Relaxed structures: MnRh5In4

Films of MnRh5In4 with (101) faces were cut to different thicknesses. Each has the bulk's composition, and bare surfaces. Indices refer to the conventional cell of the ordered crystal (P4/mmm). On the cubic axes of the simpler crystal in which Mn and In aren't told apart, (101) is of the type {510}. The in-plane lattice was held at the bulk's, and all atoms relaxed.

The (101) surface of MnRh5In4 (P4/mmm), 6.2 Å film, spin-polarized, relaxed in r2SCAN:
20
Lattice="16.129 0 0 0 3.1791 0 0 0 18.6245" pbc="T T F"
In 9.238 0 6.608
Rh 0.887 1.59 6.694
Rh 4.314 1.59 7.225
In 12.489 0 7.305
Mn 15.417 0 7.787
Rh 7.552 1.59 7.855
In 2.415 0 8.16
Rh 10.612 1.59 8.411
In 5.591 0 8.845
Rh 13.73 1.59 9.067
Rh 0.527 1.59 9.558
In 8.666 0 9.78
Rh 3.644 1.59 10.214
In 11.841 0 10.464
Mn 14.969 0 10.837
Rh 6.704 1.59 10.77
In 1.767 0 11.32
Rh 9.943 1.59 11.4
Rh 13.37 1.59 11.931
In 5.019 0 12.016

The (101) surface of MnRh5In4 (P4/mmm), 6.2 Å film, spin-polarized, relaxed in PBEsol:
20
Lattice="16.0646 0 0 0 3.1548 0 0 0 18.6245" pbc="T T F"
In 9.289 0 6.69
Rh 0.708 1.577 6.687
Rh 4.278 1.577 7.165
In 12.455 0 7.354
Mn 15.289 0 7.812
Rh 7.58 1.577 7.899
In 2.362 0 8.052
Rh 10.613 1.577 8.536
In 5.569 0 8.775
Rh 13.704 1.577 9.13
Rh 0.495 1.577 9.494
In 8.631 0 9.849
Rh 3.587 1.577 10.088
In 11.838 0 10.573
Rh 6.62 1.577 10.725
Mn 14.975 0 10.813
In 1.745 0 11.271
Rh 9.922 1.577 11.46
In 4.911 0 11.934
Rh 13.492 1.577 11.937

The (101) surface of MnRh5In4 (P4/mmm), 9.3 Å film, spin-polarized, relaxed in r2SCAN:
30
Lattice="16.129 0 0 0 3.1791 0 0 0 21.7196" pbc="T T F"
In 9.162 0 6.527
Rh 0.936 1.59 6.727
In 12.523 0 7.201
Rh 4.317 1.59 7.274
Mn 15.456 0 7.814
Rh 7.511 1.59 7.847
In 2.407 0 8.241
Rh 10.606 1.59 8.321
In 5.594 0 8.911
Rh 13.702 1.59 9.029
Rh 0.499 1.59 9.597
In 8.73 0 9.673
Rh 3.663 1.59 10.212
In 11.858 0 10.31
Mn 14.881 0 10.86
Rh 6.816 1.59 10.86
In 1.775 0 11.41
Rh 9.969 1.59 11.507
In 4.903 0 12.047
Rh 13.133 1.59 12.123
Rh 16.059 1.59 12.69
In 8.038 0 12.808
Rh 3.026 1.59 13.399
In 11.226 0 13.479
Mn 14.306 0 13.906
Rh 6.121 1.59 13.872
Rh 9.316 1.59 14.446
In 1.11 0 14.519
Rh 12.696 1.59 14.993
In 4.47 0 15.192

The (101) surface of MnRh5In4 (P4/mmm), 9.3 Å film, spin-polarized, relaxed in PBEsol:
30
Lattice="16.0646 0 0 0 3.1548 0 0 0 21.7196" pbc="T T F"
In 9.177 0 6.563
Rh 0.764 1.577 6.792
In 12.508 0 7.208
Rh 4.308 1.577 7.274
Mn 15.328 0 7.875
Rh 7.521 1.577 7.88
In 2.373 0 8.19
Rh 10.597 1.577 8.363
In 5.589 0 8.906
Rh 13.657 1.577 9.089
Rh 0.441 1.577 9.596
In 8.721 0 9.709
Rh 3.635 1.577 10.159
In 11.806 0 10.346
Mn 14.821 0 10.86
Rh 6.789 1.577 10.86
In 1.772 0 11.374
Rh 9.942 1.577 11.56
In 4.857 0 12.011
Rh 13.137 1.577 12.124
Rh 15.985 1.577 12.63
In 7.989 0 12.813
Rh 2.981 1.577 13.357
In 11.205 0 13.529
Mn 14.315 0 13.845
Rh 6.057 1.577 13.84
Rh 9.27 1.577 14.445
In 1.07 0 14.511
Rh 12.814 1.577 14.928
In 4.401 0 15.157

The (101) surface of MnRh5In4 (P4/mmm), 12.4 Å film, spin-polarized, relaxed in r2SCAN:
40
Lattice="16.129 0 0 0 3.1791 0 0 0 24.8147" pbc="T T F"
In 9.159 0 6.513
Rh 0.95 1.59 6.715
In 12.532 0 7.154
Rh 4.319 1.59 7.281
Mn 15.461 0 7.793
Rh 7.507 1.59 7.841
In 2.407 0 8.243
Rh 10.613 1.59 8.299
In 5.594 0 8.917
Rh 13.706 1.59 9.001
In 8.741 0 9.647
Rh 0.492 1.59 9.58
Rh 3.661 1.59 10.209
In 11.872 0 10.272
Mn 14.878 0 10.859
Rh 6.831 1.59 10.87
In 1.739 0 11.407
Rh 9.971 1.59 11.513
In 4.922 0 12.053
Rh 13.11 1.59 12.126
Rh 16.027 1.59 12.689
In 8.086 0 12.762
Rh 3.037 1.59 13.302
In 11.269 0 13.408
Rh 6.177 1.59 13.945
Mn 14.259 0 13.956
In 1.136 0 14.542
Rh 9.347 1.59 14.605
In 4.267 0 15.168
Rh 12.516 1.59 15.235
Rh 15.431 1.59 15.814
In 7.414 0 15.897
Rh 2.395 1.59 16.515
In 10.602 0 16.572
Mn 13.677 0 17.021
Rh 5.501 1.59 16.974
Rh 8.689 1.59 17.534
In 0.476 0 17.66
Rh 12.059 1.59 18.1
In 3.85 0 18.302

The (101) surface of MnRh5In4 (P4/mmm), 12.4 Å film, spin-polarized, relaxed in PBEsol:
40
Lattice="16.0646 0 0 0 3.1548 0 0 0 24.8147" pbc="T T F"
In 9.171 0 6.541
Rh 0.787 1.577 6.801
In 12.533 0 7.167
Rh 4.306 1.577 7.305
Mn 15.338 0 7.873
Rh 7.51 1.577 7.867
In 2.375 0 8.224
Rh 10.61 1.577 8.325
In 5.592 0 8.928
Rh 13.668 1.577 9.079
Rh 0.441 1.577 9.603
In 8.733 0 9.668
Rh 3.638 1.577 10.187
In 11.816 0 10.302
Mn 14.814 0 10.885
Rh 6.818 1.577 10.879
In 1.73 0 11.393
Rh 9.933 1.577 11.552
In 4.903 0 12.032
Rh 13.088 1.577 12.141
Rh 15.933 1.577 12.673
In 8.053 0 12.782
Rh 3.023 1.577 13.263
In 11.227 0 13.422
Mn 14.207 0 13.929
Rh 6.138 1.577 13.936
In 1.14 0 14.512
Rh 9.319 1.577 14.628
In 4.223 0 15.147
Rh 12.515 1.577 15.212
Rh 15.353 1.577 15.736
In 7.365 0 15.886
Rh 2.347 1.577 16.489
In 10.581 0 16.591
Mn 13.683 0 16.941
Rh 5.447 1.577 16.948
Rh 8.65 1.577 17.51
In 0.423 0 17.648
Rh 12.169 1.577 18.014
In 3.785 0 18.274
